Relaxed structures: HfN

Superlattices of HfN and HfC were built with (001) interfaces. Each has n planes of N and then n of C, and n was varied. Each stands free: its atoms and lattice relaxed, so the two kinds of layer share one in-plane lattice. The two pure crystals are given unstrained, in the same structure.

Hf2CN (P4/mmm), 1 + 1 superlattice, relaxed in PBE (VASP):
{"group": "P4/mmm", "cell": {"a": 3.246, "c": 4.592}, "sites": [["C", "1a", 0, 0, 0], ["Hf", "1b", 0, 0, 0.5], ["Hf", "1c", 0.5, 0.5, 0], ["N", "1d", 0.5, 0.5, 0.5]]}

Hf2CN (P4/nmm), 2 + 2 superlattice, relaxed in PBE (VASP):
{"group": "P4/nmm", "origin": 2, "cell": {"a": 3.244, "c": 9.216}, "sites": [["C", "2c", 0.25, 0.25, 0.1287], ["Hf", "2c", 0.25, 0.25, 0.3698], ["Hf", "2c", 0.25, 0.25, 0.8777], ["N", "2c", 0.25, 0.25, 0.6204]]}

Hf2CN (P4/mmm), 3 + 3 superlattice, relaxed in PBE (VASP):
{"group": "P4/mmm", "cell": {"a": 3.245, "c": 13.812}, "sites": [["C", "1c", 0.5, 0.5, 0], ["C", "2g", 0, 0, 0.1703], ["Hf", "1a", 0, 0, 0], ["Hf", "1d", 0.5, 0.5, 0.5], ["Hf", "2g", 0, 0, 0.3319], ["Hf", "2h", 0.5, 0.5, 0.1657], ["N", "1b", 0, 0, 0.5], ["N", "2h", 0.5, 0.5, 0.3362]]}

Hf2CN (P4/nmm), 4 + 4 superlattice, relaxed in PBE (VASP):
{"group": "P4/nmm", "origin": 2, "cell": {"a": 3.244, "c": 18.42}, "sites": [["C", "2c", 0.25, 0.25, 0.192], ["C", "2c", 0.25, 0.25, 0.9361], ["Hf", "2c", 0.25, 0.25, 0.0622], ["Hf", "2c", 0.25, 0.25, 0.3131], ["Hf", "2c", 0.25, 0.25, 0.5603], ["Hf", "2c", 0.25, 0.25, 0.8129], ["N", "2c", 0.25, 0.25, 0.4366], ["N", "2c", 0.25, 0.25, 0.6842]]}
